Relaxed structures: TaSe2

In TaSe2 at 6 GPa, every Se atom was replaced by S or Te. Each began in the structure of TaSe2, and the atoms and the lattice relaxed at 6 GPa within its symmetry.

TaSe2 (R3m), at 6 GPa, relaxed in BEEF-vdW (VASP):
{"group": "R3m", "cell": {"a": 3.403, "c": 18.521}, "sites": [["Se", "3a", 0, 0, 0.2423], ["Se", "3a", 0, 0, 0.4246], ["Ta", "3a", 0, 0, 0.9999]]}

TaSe2 (R3m), at 6 GPa, relaxed in r2SCAN+D3(BJ)-ATM (our DFT code):
{"group": "R3m", "cell": {"a": 3.387, "c": 18.209}, "sites": [["Se", "3a", 0, 0, 0.5753], ["Se", "3a", 0, 0, 0.7578], ["Ta", "3a", 0, 0, 0.0001]]}

TaSe2 (R3m), at 6 GPa, relaxed in vdW-DF-C09 (SIESTA):
{"group": "R3m", "cell": {"a": 3.373, "c": 18.073}, "sites": [["Se", "3a", 0, 0, 0.2398], ["Se", "3a", 0, 0, 0.4271], ["Ta", "3a", 0, 0, 0.9999]]}

TaS2 (R3m), at 6 GPa, relaxed in BEEF-vdW (VASP):
{"group": "R3m", "cell": {"a": 3.283, "c": 17.523}, "sites": [["S", "3a", 0, 0, 0.577], ["S", "3a", 0, 0, 0.7561], ["Ta", "3a", 0, 0, 0.0001]]}

TaS2 (R3m), at 6 GPa, relaxed in r2SCAN+D3(BJ)-ATM (our DFT code):
{"group": "R3m", "cell": {"a": 3.27, "c": 17.269}, "sites": [["S", "3a", 0, 0, 0.5766], ["S", "3a", 0, 0, 0.7565], ["Ta", "3a", 0, 0, 0.0001]]}

TaTe2 (R3m), at 6 GPa, relaxed in BEEF-vdW (VASP):
{"group": "R3m", "cell": {"a": 3.602, "c": 19.952}, "sites": [["Ta", "3a", 0, 0, 0.0001], ["Te", "3a", 0, 0, 0.5742], ["Te", "3a", 0, 0, 0.759]]}

TaTe2 (R3m), at 6 GPa, relaxed in r2SCAN+D3(BJ)-ATM (our DFT code):
{"group": "R3m", "cell": {"a": 3.591, "c": 19.623}, "sites": [["Ta", "3a", 0, 0, 0.9999], ["Te", "3a", 0, 0, 0.241], ["Te", "3a", 0, 0, 0.4259]]}

TaTe2 (R3m), at 6 GPa, relaxed in vdW-DF-C09 (SIESTA):
{"group": "R3m", "cell": {"a": 3.574, "c": 19.587}, "sites": [["Ta", "3a", 0, 0, 0.0001], ["Te", "3a", 0, 0, 0.5724], ["Te", "3a", 0, 0, 0.7608]]}
